Hexagonal LiAlPI from first principles

This crystal was modelled from LiAlPCl (P63mc; itself made from ZnS by substitution) by replacing Cl by I.

How was it computed?
PBEsol: plane-wave DFT (Quantum ESPRESSO), gave the structure
PET-MAD-S 1.6: machine-learned potential, relaxed for itself
r2SCAN: meta-GGA DFT (GPAW), at the PBEsol geometry

Computing times, on virtual CPUs of a shared server
Method | k-points | One run
PBEsol (Quantum ESPRESSO) | 10×10×3 | 97 s on 4 CPUs
r2SCAN (GPAW) | 10×10×3 | not given
PET-MAD-S 1.6 | n/a | under 1 s on 1 CPU
One run is the wall time to compute the 8-atom cell from scratch, at fixed geometry with those k-points, plus any analysis of its bands, orbitals and charges, which differs between methods.

A machine-learned potential finds that this structure, once disturbed, distorts and gains at least 20 meV per atom. The density of states is a broadened average over interpolated bands, and can be 20% or more from the value at the Fermi level itself. The orbitals' densities at the program's own Fermi level add up to more than the PBEsol density of states. Two such values in three are over 10% too low, and some by half. The formation energy's elemental references include the I2 molecule and orthorhombic P.

Where are the atoms?
The crystal is hexagonal (P63mc). Its primitive cell in POSCAR format:
LiAlPI
1.0
4.2333 0 0
-2.1166 3.6661 0
0 0 13.1635
Li Al P I
2 2 2 2
Direct
0 0 0.447
0 0 0.947
0.6667 0.3333 0.7952
0.3333 0.6667 0.2952
0.6667 0.3333 0.9584
0.3333 0.6667 0.4584
0 0 0.6743
0 0 0.1743

What does the calculation predict?
Property | PBEsol | PET-MAD-S 1.6 | r2SCAN
Formation energy (eV/atom) | −0.167 | −0.235 | n/a
Volume per atom (Å³) | 25.54 | 26.41 | n/a
Density of states at E_F (states/eV per atom) | 0.16 | n/a | 0.07

It has no band gap in PBEsol.

What is known of its stability?
At 0 K, PET-MAD-S 1.6 finds almost no stiffness against one strain.